Relaxed structures: ZrHfO4

Films of ZrHfO4 with (010) faces were cut to different thicknesses. Each has the bulk's composition, and bare surfaces. Indices refer to the conventional cell of the ordered crystal (P21/m). The in-plane lattice was held at the bulk's, and all atoms relaxed.

The (010) surface of ZrHfO4 (P21/m), 3.4 Å film, relaxed in PBEsol (VASP):
12
Lattice="7.3548 -0.0015 0 -1.9525 5.4435 0 0 0 14.723" pbc="T T F"
O 5.282 1.029 6.101
O 0.62 3.782 6.163
O 2.428 1.585 6.635
O 5.155 4.334 6.624
Zr 4.231 2.501 6.916
Hf -0.431 5.241 6.982
Hf 5.833 0.201 7.741
Zr 1.171 2.94 7.807
O 0.248 1.108 8.099
O 2.974 3.857 8.088
O 4.782 1.66 8.56
O 0.121 4.413 8.622

The (010) surface of ZrHfO4 (P21/m), 5.2 Å film, relaxed in PBEsol (VASP):
18
Lattice="7.3548 -0.0015 0 -1.9525 5.4435 0 0 0 16.4459" pbc="T T F"
O 2.286 1.67 6.399
O 0.215 3.438 6.446
O 4.863 0.662 6.463
O 4.992 4.425 6.513
Zr 4.165 2.482 6.61
Hf -0.501 5.252 6.634
Hf 5.761 0.149 8.223
O 0.377 0.826 8.223
O 5.354 2.256 8.223
Zr 1.061 2.921 8.223
O 3.07 3.52 8.223
O 0.668 5.045 8.223
Zr 4.165 2.482 9.836
Hf -0.501 5.252 9.812
O 4.992 4.425 9.933
O 4.863 0.662 9.983
O 2.286 1.67 10.047
O 0.215 3.438 10

The (010) surface of ZrHfO4 (P21/m), 6.9 Å film, relaxed in PBEsol (VASP):
24
Lattice="7.3548 -0.0015 0 -1.9525 5.4435 0 0 0 18.1689" pbc="T T F"
O 4.905 1.37 5.945
O 0.24 4.137 5.976
O 2.103 2.019 6.347
O 4.82 4.766 6.37
Hf 1.208 0.225 6.642
Zr 3.926 2.921 6.574
Hf 5.539 0.57 7.644
Zr 0.882 3.311 7.659
O 2.67 4.221 7.74
O -0.053 1.505 7.752
O 4.487 2.225 8.338
O -0.173 4.999 8.382
O 5.575 0.443 9.787
O 0.915 3.217 9.831
O 2.732 1.22 10.429
O 5.455 3.937 10.417
Zr 4.52 2.131 10.51
Hf -0.136 4.872 10.524
Hf 4.194 5.216 11.527
Zr 1.477 2.521 11.595
O 0.582 0.676 11.798
O 3.3 3.423 11.822
O 5.162 1.305 12.193
O 0.497 4.072 12.224
